Relaxed structures: Pb3SnSe3Te

One point defect at a time was put into Pb3SnSe3Te: Pb-on-Te antisite; Pb vacancy (site 2 of 3). The perfect cell has 32 atoms. Its lattice was held, and the atoms relaxed.

Pb3SnSe3Te (P4mm), relaxed in r2SCAN+rVV10:
{"group": "P4mm", "cell": {"a": 4.371, "c": 12.509}, "sites": [["Pb", "1a", 0, 0, 0.1335], ["Pb", "1b", 0.5, 0.5, 0.3692], ["Pb", "1b", 0.5, 0.5, 0.8838], ["Se", "1a", 0, 0, 0.3667], ["Se", "1a", 0, 0, 0.8655], ["Se", "1b", 0.5, 0.5, 0.1208], ["Sn", "1a", 0, 0, 0.6391], ["Te", "1b", 0.5, 0.5, 0.6213]]}

Pb3SnSe3Te (P4mm), relaxed in rVV10:
{"group": "P4mm", "cell": {"a": 4.446, "c": 12.723}, "sites": [["Pb", "1a", 0, 0, 0.133], ["Pb", "1b", 0.5, 0.5, 0.3694], ["Pb", "1b", 0.5, 0.5, 0.8843], ["Se", "1a", 0, 0, 0.3673], ["Se", "1a", 0, 0, 0.8673], ["Se", "1b", 0.5, 0.5, 0.1202], ["Sn", "1a", 0, 0, 0.6384], ["Te", "1b", 0.5, 0.5, 0.6201]]}

A neutral Pb-on-Te antisite in Pb3SnSe3Te (P4mm), 32-atom cell, relaxed in r2SCAN+rVV10:
{"group": "I4mm", "cell": {"a": 8.741, "c": 25.018}, "sites": [["Pb", "2a", 0, 0, 0.1923], ["Pb", "2a", 0, 0, 0.4333], ["Pb", "2a", 0, 0, 0.5562], ["Pb", "2a", 0, 0, 0.6856], ["Pb", "2a", 0, 0, 0.9316], ["Pb", "4b", 0, 0.5, 0.1931], ["Pb", "4b", 0, 0.5, 0.4348], ["Pb", "8c", 0.2492, 0.2492, 0.8168], ["Se", "2a", 0, 0, 0.308], ["Se", "2a", 0, 0, 0.8098], ["Se", "4b", 0, 0.5, 0.3112], ["Se", "8c", 0.2489, 0.2489, 0.1835], ["Se", "8c", 0.2495, 0.2495, 0.9326], ["Sn", "8c", 0.247, 0.247, 0.5723], ["Te", "2a", 0, 0, 0.0606], ["Te", "4b", 0, 0.5, 0.062]]}

A neutral Pb-on-Te antisite in Pb3SnSe3Te (P4mm), 32-atom cell, relaxed in rVV10:
{"group": "I4mm", "cell": {"a": 8.892, "c": 25.446}, "sites": [["Pb", "2a", 0, 0, 0.1929], ["Pb", "2a", 0, 0, 0.4312], ["Pb", "2a", 0, 0, 0.5547], ["Pb", "2a", 0, 0, 0.6869], ["Pb", "2a", 0, 0, 0.9313], ["Pb", "4b", 0, 0.5, 0.1937], ["Pb", "4b", 0, 0.5, 0.4349], ["Pb", "8c", 0.249, 0.249, 0.8167], ["Se", "2a", 0, 0, 0.3082], ["Se", "2a", 0, 0, 0.8088], ["Se", "4b", 0, 0.5, 0.3109], ["Se", "8c", 0.2489, 0.2489, 0.1842], ["Se", "8c", 0.2496, 0.2496, 0.933], ["Sn", "8c", 0.2483, 0.2483, 0.5724], ["Te", "2a", 0, 0, 0.0601], ["Te", "4b", 0, 0.5, 0.0611]]}

A neutral Pb vacancy (site 2 of 3) in Pb3SnSe3Te (P4mm), 32-atom cell, relaxed in r2SCAN+rVV10:
{"group": "I4mm", "cell": {"a": 8.741, "c": 25.018}, "sites": [["Pb", "2a", 0, 0, 0.1913], ["Pb", "2a", 0, 0, 0.4345], ["Pb", "2a", 0, 0, 0.9273], ["Pb", "4b", 0, 0.5, 0.1919], ["Pb", "4b", 0, 0.5, 0.4316], ["Pb", "8c", 0.2472, 0.2472, 0.815], ["Se", "2a", 0, 0, 0.3111], ["Se", "2a", 0, 0, 0.8105], ["Se", "4b", 0, 0.5, 0.3098], ["Se", "8c", 0.2487, 0.2487, 0.1825], ["Se", "8c", 0.2497, 0.2497, 0.4316], ["Sn", "8c", 0.2495, 0.2495, 0.5763], ["Te", "2a", 0, 0, 0.06], ["Te", "2a", 0, 0, 0.5646], ["Te", "4b", 0, 0.5, 0.0601]]}

A neutral Pb vacancy (site 2 of 3) in Pb3SnSe3Te (P4mm), 32-atom cell, relaxed in rVV10:
{"group": "I4mm", "cell": {"a": 8.892, "c": 25.446}, "sites": [["Pb", "2a", 0, 0, 0.1914], ["Pb", "2a", 0, 0, 0.4353], ["Pb", "2a", 0, 0, 0.927], ["Pb", "4b", 0, 0.5, 0.1921], ["Pb", "4b", 0, 0.5, 0.432], ["Pb", "8c", 0.2473, 0.2473, 0.8148], ["Se", "2a", 0, 0, 0.3108], ["Se", "2a", 0, 0, 0.8095], ["Se", "4b", 0, 0.5, 0.3095], ["Se", "8c", 0.2487, 0.2487, 0.1832], ["Se", "8c", 0.2497, 0.2497, 0.4322], ["Sn", "8c", 0.2498, 0.2498, 0.5758], ["Te", "2a", 0, 0, 0.059], ["Te", "2a", 0, 0, 0.5645], ["Te", "4b", 0, 0.5, 0.0595]]}
